Relaxed structures: Sr3Mo2O9

Hydrostatic pressure was applied to Sr3Mo2O9. The atoms and the lattice relaxed at each pressure.

Sr3Mo2O9 (R-3c), at 1.5 GPa, relaxed in LDA (VASP):
{"group": "R-3c", "cell": {"a": 9.527, "c": 13.122}, "sites": [["Mo", "12c", 0, 0, 0.1405], ["O", "18e", 0, 0.1543, 0.75], ["O", "36f", 0.004, 0.1731, 0.4157], ["Sr", "18e", 0, 0.3254, 0.25]]}

Sr3Mo2O9 (R-3c), at 3 GPa, relaxed in LDA (VASP):
{"group": "R-3c", "cell": {"a": 9.487, "c": 13.06}, "sites": [["Mo", "12c", 0, 0, 0.1402], ["O", "18e", 0, 0.1549, 0.75], ["O", "36f", 0.0039, 0.1736, 0.4162], ["Sr", "18e", 0, 0.326, 0.25]]}

Sr3Mo2O9 (R-3c), at 6 GPa, relaxed in LDA (VASP):
{"group": "R-3c", "cell": {"a": 9.414, "c": 12.95}, "sites": [["Mo", "12c", 0, 0, 0.1399], ["O", "18e", 0, 0.156, 0.75], ["O", "36f", 0.0037, 0.1745, 0.417], ["Sr", "18e", 0, 0.3268, 0.25]]}
